Relaxed structures: Ta7W

One point defect at a time was put into Ta7W: W vacancy; Ta-on-W antisite. The perfect cell has 32 atoms. Its lattice was held, and the atoms relaxed.

A neutral W vacancy in Ta7W (Im-3m), 32-atom cell, relaxed in PBE (GPAW):
{"group": "Fm-3m", "cell": {"a": 13.197}, "sites": [["Ta", "24d", 0, 0.25, 0.25], ["Ta", "24e", 0, 0, 0.2562], ["Ta", "32f", 0.1202, 0.1202, 0.1202], ["Ta", "32f", 0.1275, 0.1275, 0.3725], ["W", "4b", 0, 0, 0.5], ["W", "8c", 0.25, 0.25, 0.25]]}

A neutral Ta-on-W antisite in Ta7W (Im-3m), 32-atom cell, relaxed in PBE (GPAW):
{"group": "Fm-3m", "cell": {"a": 13.197}, "sites": [["Ta", "4a", 0, 0, 0], ["Ta", "24d", 0, 0.25, 0.25], ["Ta", "24e", 0, 0, 0.2484], ["Ta", "32f", 0.1244, 0.1244, 0.3756], ["Ta", "32f", 0.1269, 0.1269, 0.1269], ["W", "4b", 0, 0, 0.5], ["W", "8c", 0.25, 0.25, 0.25]]}
